Relaxed structures: K2AgBi

The amount of Ge in K2AgBi was varied, by putting it in place of one Bi atom in cells of 32 and 16 atoms. In each cell the atoms and the lattice relaxed.

K2AgBi (Cmcm), relaxed in PBE (VASP):
{"group": "Cmcm", "cell": {"a": 10.793, "b": 8.476, "c": 6.477}, "sites": [["Ag", "4b", 0, 0.5, 0], ["Bi", "4c", 0, 0.2285, 0.25], ["K", "8g", 0.1737, 0.1543, 0.75]]}

K2AgBi (Cmcm), relaxed in r2SCAN (GPAW):
{"group": "Cmcm", "cell": {"a": 10.615, "b": 8.426, "c": 6.345}, "sites": [["Ag", "4b", 0, 0.5, 0], ["Bi", "4c", 0, 0.2285, 0.25], ["K", "8g", 0.1729, 0.1518, 0.75]]}

K2AgBi (Cmcm), relaxed in vdW-DF-cx (SIESTA):
{"group": "Cmcm", "cell": {"a": 10.504, "b": 8.372, "c": 6.248}, "sites": [["Ag", "4b", 0, 0.5, 0], ["Bi", "4c", 0, 0.2212, 0.25], ["K", "8g", 0.1758, 0.1536, 0.75]]}

Ge substituting for Bi in K2AgBi (Cmcm), 12.5% Ge, spin-polarized, relaxed in PBE (VASP):
{"group": "Fmm2", "cell": {"a": 12.936, "b": 21.336, "c": 16.982}, "sites": [["Ag", "8d", 0.1212, 0, 0.0063], ["Ag", "8d", 0.1244, 0, 0.5016], ["Ag", "16e", 0.1246, 0.2495, 0.2492], ["Bi", "4a", 0, 0, 0.6372], ["Bi", "8b", 0.25, 0.25, 0.1144], ["Bi", "8c", 0, 0.2491, 0.3845], ["Bi", "8d", 0.2485, 0, 0.8681], ["Ge", "4a", 0, 0, 0.1269], ["K", "8c", 0, 0.0844, 0.3232], ["K", "8c", 0, 0.0863, 0.828], ["K", "8c", 0, 0.1595, 0.0728], ["K", "8c", 0, 0.1631, 0.5768], ["K", "16e", 0.2485, 0.1632, 0.4232], ["K", "16e", 0.2487, 0.0851, 0.1737]]}

Ge substituting for Bi in K2AgBi (Cmcm), 25% Ge, spin-polarized, relaxed in PBE (VASP):
{"group": "Imm2", "cell": {"a": 10.606, "b": 12.919, "c": 8.42}, "sites": [["Ag", "4d", 0, 0.1212, 0.4886], ["Ag", "4d", 0, 0.3758, 0.4987], ["Bi", "2b", 0, 0.5, 0.2254], ["Bi", "4d", 0, 0.2489, 0.7677], ["Ge", "2a", 0, 0, 0.2446], ["K", "4c", 0.1708, 0, 0.8501], ["K", "4c", 0.1785, 0.5, 0.8508], ["K", "8e", 0.1706, 0.2484, 0.1546]]}

Ge substituting for Bi in K2AgBi (Cmcm), 25% Ge, spin-polarized, relaxed in r2SCAN (GPAW):
{"group": "Imm2", "cell": {"a": 10.416, "b": 12.642, "c": 8.373}, "sites": [["Ag", "4d", 0, 0.1241, 0.4984], ["Ag", "4d", 0, 0.3784, 0.4888], ["Bi", "2a", 0, 0, 0.2249], ["Bi", "4d", 0, 0.2507, 0.7677], ["Ge", "2b", 0, 0.5, 0.2449], ["K", "4c", 0.1699, 0.5, 0.8528], ["K", "4c", 0.1791, 0, 0.8526], ["K", "8e", 0.1694, 0.2523, 0.1524]]}

Ge substituting for Bi in K2AgBi (Cmcm), 25% Ge, spin-polarized, relaxed in vdW-DF-cx (SIESTA):
{"group": "Imm2", "cell": {"a": 10.313, "b": 12.439, "c": 8.329}, "sites": [["Ag", "4d", 0, 0.1222, 0.4888], ["Ag", "4d", 0, 0.3754, 0.4979], ["Bi", "2b", 0, 0.5, 0.2181], ["Bi", "4d", 0, 0.2496, 0.7751], ["Ge", "2a", 0, 0, 0.2378], ["K", "4c", 0.1727, 0, 0.8526], ["K", "4c", 0.181, 0.5, 0.8506], ["K", "8e", 0.1722, 0.2476, 0.1535]]}
